Relaxed structures: In5GaP3As3

In In5GaP3As3, one In atom in 20 (site 4 of 5) was replaced by Ge or Sn. All runs used one cell of 48 atoms, in which the atoms and the lattice relaxed.

In5GaP3As3 (P3m1), relaxed in LDA (Quantum ESPRESSO):
{"group": "P3m1", "cell": {"a": 4.134, "c": 20.306}, "sites": [["As", "1b", "1/3", "2/3", 0.2169], ["As", "1b", "1/3", "2/3", 0.7032], ["As", "1c", "2/3", "1/3", 0.0426], ["Ga", "1a", 0, 0, 0.5005], ["In", "1a", 0, 0, 0.9955], ["In", "1b", "1/3", "2/3", 0.3449], ["In", "1b", "1/3", "2/3", 0.8309], ["In", "1c", "2/3", "1/3", 0.1702], ["In", "1c", "2/3", "1/3", 0.6562], ["P", "1a", 0, 0, 0.3852], ["P", "1a", 0, 0, 0.8718], ["P", "1c", "2/3", "1/3", 0.5321]]}

Ge substituting for In (site 4 of 5) in In5GaP3As3 (P3m1), 1 in 20, spin-polarized, relaxed in LDA (Quantum ESPRESSO):
{"group": "P3m1", "cell": {"a": 8.266, "c": 20.224}, "sites": [["As", "1a", 0, 0, 0.297], ["As", "1a", 0, 0, 0.7764], ["As", "1c", "2/3", "1/3", 0.9585], ["As", "3d", 0.1656, 0.3313, 0.956], ["As", "3d", 0.5008, 0.0017, 0.2975], ["As", "3d", 0.5009, 0.0018, 0.7833], ["Ga", "1b", "1/3", "2/3", 0.4991], ["Ga", "3d", 0.3283, 0.1642, 0.5004], ["Ge", "1a", 0, 0, 0.654], ["In", "1a", 0, 0, 0.1691], ["In", "1b", "1/3", "2/3", 0.0021], ["In", "1c", "2/3", "1/3", 0.3467], ["In", "1c", "2/3", "1/3", 0.8312], ["In", "3d", 0.0017, 0.5008, 0.6556], ["In", "3d", 0.1662, 0.3323, 0.8278], ["In", "3d", 0.1667, 0.3334, 0.3434], ["In", "3d", 0.3326, 0.1663, 0.0042], ["In", "3d", 0.5, 0, 0.169], ["P", "1b", "1/3", "2/3", 0.1271], ["P", "1b", "1/3", "2/3", 0.6145], ["P", "1c", "2/3", "1/3", 0.4726], ["P", "3d", 0.1664, 0.3328, 0.4681], ["P", "3d", 0.3207, 0.1603, 0.6171], ["P", "3d", 0.3331, 0.1666, 0.1282]]}

Sn substituting for In (site 4 of 5) in In5GaP3As3 (P3m1), 1 in 20, relaxed in LDA (Quantum ESPRESSO):
{"group": "P3m1", "cell": {"a": 8.292, "c": 20.279}, "sites": [["As", "1a", 0, 0, 0.2968], ["As", "1a", 0, 0, 0.783], ["As", "1c", "2/3", "1/3", 0.9585], ["As", "3d", 0.1661, 0.3322, 0.9576], ["As", "3d", 0.5002, 0.0004, 0.2972], ["As", "3d", 0.5006, 0.0012, 0.7839], ["Ga", "1b", "1/3", "2/3", 0.4971], ["Ga", "3d", 0.3301, 0.165, 0.4978], ["In", "1a", 0, 0, 0.1689], ["In", "1b", "1/3", "2/3", 0.0039], ["In", "1c", "2/3", "1/3", 0.3443], ["In", "1c", "2/3", "1/3", 0.8312], ["In", "3d", 0, 0.5, 0.1691], ["In", "3d", 0.0043, 0.5021, 0.6563], ["In", "3d", 0.1665, 0.3329, 0.3431], ["In", "3d", 0.1679, 0.3358, 0.83], ["In", "3d", 0.3334, 0.1667, 0.0048], ["P", "1b", "1/3", "2/3", 0.1281], ["P", "1b", "1/3", "2/3", 0.6132], ["P", "1c", "2/3", "1/3", 0.4694], ["P", "3d", 0.1662, 0.3324, 0.4677], ["P", "3d", 0.3333, 0.1667, 0.1285], ["P", "3d", 0.3361, 0.1681, 0.6145], ["Sn", "1a", 0, 0, 0.6537]]}
